Relaxed structures: BeO

Films of BeO were cut with (001), (100) or (110) faces. Each has the bulk's composition, and bare surfaces. The in-plane lattice was held at the bulk's, and all atoms relaxed.

The (001) surface of BeO (P42/mnm), 8.1 Å film, relaxed in r2SCAN (VASP):
24
Lattice="4.6135 0 0 0 4.6135 0 0 0 19.7258" pbc="T T F"
O 3.769 0.845 6.53
O 0.845 3.769 6.53
Be 0.697 0.697 6.699
Be 3.917 3.917 6.699
O 1.443 1.443 7.835
Be 3.111 1.502 7.793
Be 1.502 3.111 7.793
O 3.17 3.17 7.835
Be 0.802 0.802 9.209
O 3.742 0.872 9.19
O 0.872 3.742 9.19
Be 3.811 3.811 9.209
O 1.435 1.435 10.536
Be 3.109 1.504 10.516
Be 1.504 3.109 10.516
O 3.178 3.178 10.536
Be 0.804 0.804 11.932
O 3.75 0.864 11.891
O 0.864 3.75 11.891
Be 3.809 3.809 11.932
Be 3.003 1.61 13.027
Be 1.61 3.003 13.027
O 1.462 1.462 13.195
O 3.151 3.151 13.195

The (001) surface of BeO (P42/mnm), 8.1 Å film, relaxed in PBEsol (VASP):
24
Lattice="4.6136 0 0 0 4.6136 0 0 0 19.7258" pbc="T T F"
O 3.765 0.848 6.517
O 0.848 3.765 6.517
Be 0.698 0.698 6.691
Be 3.916 3.916 6.691
O 1.444 1.444 7.835
Be 3.112 1.502 7.794
Be 1.502 3.112 7.794
O 3.169 3.169 7.835
Be 0.801 0.801 9.205
O 3.742 0.871 9.188
O 0.871 3.742 9.188
Be 3.813 3.813 9.205
O 1.435 1.435 10.538
Be 3.108 1.506 10.52
Be 1.506 3.108 10.52
O 3.178 3.178 10.538
Be 0.805 0.805 11.932
O 3.751 0.862 11.891
O 0.862 3.751 11.891
Be 3.809 3.809 11.932
Be 3.005 1.609 13.035
Be 1.609 3.005 13.035
O 1.458 1.458 13.209
O 3.155 3.155 13.209

The (100) surface of BeO (P42/mnm), 11.5 Å film, relaxed in r2SCAN (VASP):
20
Lattice="4.6135 0 0 0 2.6846 0 0 0 22.9344" pbc="T T F"
O 0.815 1.342 6.67
Be 3.932 1.342 6.812
Be 1.484 0 7.128
O 3.162 0 7.094
Be 3.067 0 8.85
O 1.463 0 8.931
O 3.755 1.342 9.417
Be 0.817 1.342 9.518
Be 3.801 1.342 11.114
O 0.843 1.342 11.213
O 3.149 0 11.722
Be 1.494 0 11.821
Be 3.124 0 13.416
O 1.448 0 13.518
O 3.769 1.342 14.004
Be 0.76 1.342 14.084
O 0.855 1.342 15.841
Be 3.79 1.342 15.806
Be 1.625 0 16.123
O 3.122 0 16.265

The (100) surface of BeO (P42/mnm), 11.5 Å film, relaxed in PBEsol (VASP):
20
Lattice="4.6136 0 0 0 2.6904 0 0 0 22.9344" pbc="T T F"
O 0.819 1.345 6.67
Be 3.934 1.345 6.821
Be 1.481 0 7.149
O 3.161 0 7.105
Be 3.07 0 8.843
O 1.459 0 8.927
O 3.754 1.345 9.42
Be 0.815 1.345 9.521
Be 3.801 1.345 11.111
O 0.844 1.345 11.21
O 3.151 0 11.724
Be 1.494 0 11.823
Be 3.121 0 13.413
O 1.447 0 13.515
O 3.766 1.345 14.007
Be 0.764 1.345 14.091
O 0.855 1.345 15.829
Be 3.788 1.345 15.785
Be 1.627 0 16.113
O 3.126 0 16.265

The (110) surface of BeO (P42/mnm), 8.2 Å film, relaxed in r2SCAN (VASP):
20
Lattice="2.6846 0 0 0 6.5244 0 0 0 20.5243" pbc="T T F"
O 0 3.262 6.573
Be 1.342 0 6.762
Be 1.342 3.262 7.143
O 0 0 7.24
O 1.342 1.984 8.705
O 1.342 4.54 8.705
Be 0 1.231 8.796
Be 0 5.293 8.796
Be 1.342 3.262 9.702
O 0 0 9.859
O 0 3.262 10.665
Be 1.342 0 10.822
Be 0 2.031 11.729
Be 0 4.493 11.729
O 1.342 1.278 11.82
O 1.342 5.246 11.82
O 0 3.262 13.284
Be 1.342 0 13.382
Be 1.342 3.262 13.762
O 0 0 13.952

The (110) surface of BeO (P42/mnm), 8.2 Å film, relaxed in PBEsol (VASP):
20
Lattice="2.6904 0 0 0 6.5246 0 0 0 20.5243" pbc="T T F"
O 0 3.262 6.582
Be 1.345 0 6.771
Be 1.345 3.262 7.192
O 0 0 7.283
O 1.345 1.99 8.694
O 1.345 4.534 8.694
Be 0 1.223 8.779
Be 0 5.302 8.779
Be 1.345 3.262 9.708
O 0 0 9.862
O 0 3.262 10.662
Be 1.345 0 10.816
Be 0 2.039 11.745
Be 0 4.485 11.745
O 1.345 1.272 11.83
O 1.345 5.253 11.83
O 0 3.262 13.241
Be 1.345 0 13.333
Be 1.345 3.262 13.753
O 0 0 13.943
